Relaxed structures: V2MoRu3

Films of V2MoRu3 were cut with (110) or (101) faces. Each has the bulk's composition, and bare surfaces. Indices refer to the conventional cell of the ordered crystal (P4/mmm). On the cubic axes of the simpler crystal in which V and Mo aren't told apart, (110) is of the type {110} and (101) is of the type {310}. The in-plane lattice was held at the bulk's, and all atoms relaxed.

V2MoRu3 (P4/mmm), relaxed in PBEsol:
{"group": "P4/mmm", "cell": {"a": 2.882, "c": 9.818}, "sites": [["Mo", "1a", 0, 0, 0], ["Ru", "1d", 0.5, 0.5, 0.5], ["Ru", "2h", 0.5, 0.5, 0.1933], ["V", "2g", 0, 0, 0.3402]]}

The (110) surface of V2MoRu3 (P4/mmm), 8.2 Å film, relaxed in PBEsol:
24
Lattice="9.8233 0 0 0 4.0746 0 0 0 19.1132" pbc="T T F"
V 3.353 2.037 6.329
V 6.471 2.037 6.329
Ru 4.912 0 6.511
Ru 1.892 0 6.654
Ru 7.932 0 6.654
Mo 0 2.037 6.851
V 3.392 0 8.452
V 6.431 0 8.452
Ru 4.912 2.037 8.485
Mo 0 0 8.587
Ru 1.994 2.037 8.571
Ru 7.829 2.037 8.571
Ru 1.994 0 10.542
Ru 7.829 0 10.542
Mo 0 2.037 10.527
Ru 4.912 0 10.628
V 3.392 2.037 10.661
V 6.431 2.037 10.661
Mo 0 0 12.263
Ru 1.892 2.037 12.459
Ru 7.932 2.037 12.459
Ru 4.912 2.037 12.603
V 3.353 0 12.784
V 6.471 0 12.784

The (101) surface of V2MoRu3 (P4/mmm), 11.1 Å film, spin-polarized, relaxed in PBEsol:
24
Lattice="10.2371 0 0 0 2.8812 0 0 0 23.18" pbc="T T F"
V 6.323 0 6.425
Ru 1.202 1.441 6.821
Ru 4.503 1.441 7.396
Mo 9.4 0 7.797
V 2.484 0 8.137
Ru 7.236 1.441 8.247
V 5.386 0 9.183
Ru 0.681 1.441 9.435
Ru 3.484 1.441 10.146
Mo 8.638 0 10.257
Ru 6.34 1.441 11.014
V 1.645 0 11.173
V 4.53 0 12.007
Ru 10.072 1.441 12.166
Mo 7.775 0 12.923
Ru 2.692 1.441 13.034
Ru 5.495 1.441 13.745
V 0.79 0 13.997
Ru 9.177 1.441 14.933
V 3.692 0 15.043
Mo 7.013 0 15.383
Ru 1.672 1.441 15.784
Ru 4.974 1.441 16.359
V 10.09 0 16.755
